VTiTaN3 (P-3m1)

This crystal was built from CrTiNbN3 (P3m1; itself made from NbN by substitution) by rearranging the Ti and Nb atoms into a pattern of space group P-3m1, then replacing Nb by Ta, then replacing Cr by V.

Method
Structure relaxed by PBEsol in the program VASP. Relaxed separately: the machine-learned potential PET-OMat-S.

Computing times, on virtual CPUs of a shared server
Method | k-points | One run
PBEsol (VASP) | 12×12×2 | 2.3 min on 2 CPUs
r2SCAN (VASP) | 12×12×2 | 6.9 min on 2 CPUs
PET-OMat-S | n/a | under 1 s on 1 CPU
One run is the wall time to compute the 12-atom cell from scratch, at fixed geometry with those k-points, plus any analysis of its bands, orbitals and charges, which differs between methods.

A machine-learned potential finds that this structure, once disturbed, distorts and gains at least 19 meV per atom. The density of states is a broadened average over interpolated bands, and can be 20% or more from the value at the Fermi level itself.

Structure
The crystal is trigonal (P-3m1). Its primitive cell in extended XYZ format, in Å:
12
Lattice="0 1.4932 -2.5863 0 1.4932 2.5863 14.7043 0 0" pbc="T T T"
N 14.693 0 0
N 7.135 0 0
N 4.824 1.493 -0.862
N 12.382 1.493 -0.862
N 2.406 1.493 0.862
N 9.758 1.493 0.862
Ti 3.642 0 0
Ti 1.171 1.493 -0.862
Ta 11.079 0 0
Ta 8.437 1.493 -0.862
V 5.919 1.493 0.862
V 13.597 1.493 0.862

Properties
Method | Formation energy (eV/atom) | Volume per atom (Å³) | Bulk modulus (GPa) | Density of states within 0.4 eV of E_F (states/eV per atom)
PBEsol | −1.395 | 9.46 | n/a | 0.56
PET-OMat-S | −1.240 | 9.76 | 274 | n/a

It has no band gap in PBEsol.

Stability
At 0 K, PET-OMat-S finds it unstable, with imaginary vibration in a supercell of 48 atoms (down to 158i cm⁻¹).